Ca2MgSi2Se7 (P-421m)

Ca2MgSi2Se7 was modelled from Ca2MgSi2O7 (P-421m) by replacing O by Se.

How was it computed?
r2SCAN: meta-GGA DFT (VASP), gave the structure
HSE06: hybrid DFT (VASP), at the r2SCAN geometry
PBEsol: plane-wave DFT (VASP), relaxed for itself

Computing times, on virtual CPUs of a shared Intel Xeon server
Method | k-points | One run
r2SCAN (VASP) | 2×2×3 | 6.4 min on 2 CPUs
PBEsol (VASP) | 2×2×3 | 7.2 min on 1 CPU
SCAN (VASP) | 2×2×3 | 11 min on 2 CPUs
HSE06 (VASP) | 1×1×2 | 4.6 min on 2 CPUs
DD-PBE0 (VASP) | 1×1×2 | 3.4 min on 2 CPUs
One run is the wall time to compute the 24-atom cell from scratch, at fixed geometry with those k-points, plus any analysis of its bands, orbitals and charges, which differs between methods. One run of DD-PBE0 (VASP) leaves out the run for its permittivity.

A machine-learned potential finds that this structure, once disturbed, distorts and gains at least 6 meV per atom. Optical values are for the mean permittivity over polarisations, from direct transitions, broadened by 0.1 eV or more, and lack excitons, local fields and phonons. They have a k-mesh of their own (4×4×4), which can leave them a few per cent off. For HSE06 they come from the transitions of r2SCAN, all moved by the difference between the direct gaps, which can jump by a few tenths of an eV where that gap changes its k-point or its bands. The onset of absorption is not the band gap. In tests on known crystals, it was typically 23% too low in PBEsol and 8% too low in r2SCAN, but 9% too high with the hybrid HSE06. In tests on transparent crystals, the index at 589 nm was typically 11% too high in PBEsol and 6% too high in r2SCAN, and 3 or 4% off with the hybrid HSE06.

Where are the atoms?
data_Ca2MgSi2Se7
_symmetry_space_group_name_H-M 'P-421m'
_symmetry_Int_Tables_number 113
_cell_length_a 10.109
_cell_length_b 10.109
_cell_length_c 6.429
_cell_angle_alpha 90
_cell_angle_beta 90
_cell_angle_gamma 90
loop_
_atom_site_label
_atom_site_fract_x
_atom_site_fract_y
_atom_site_fract_z
Se1 0 0.5 0.2391
Se2 0.6428 0.1428 0.2592
Se3 0.0812 0.169 0.2614
Mg1 0 0 0
Si1 0.1472 0.3528 0.0844
Ca1 0.3446 0.1554 0.4624

Ca has 8 Se at 2.94 to 3.47 Å; Mg has 4 Se at 2.53 Å; Si has 4 Se at 2.21 to 2.33 Å.

What does the calculation predict?
Property | r2SCAN | HSE06 | PBEsol
Band gap (eV) | 2.68 | 3.25 | 2.17
Formation energy (eV/atom) | −1.227 | n/a | −1.038
Volume per atom (Å³) | 27.37 | n/a | 26.61
Onset of strong absorption (10 per μm), in eV | 3.56 | 4.08 | 3.02
Reflectance at 589 nm (%) | 18.3 | 16.5 | 23.3
Refractive index at 589 nm | 2.50 | 2.37 | 2.86

In r2SCAN the valence edge is mainly Se p.

What is known of its stability?
At 0 K, the machine-learned potential SevenNet-l3i5 finds almost no stiffness against one strain.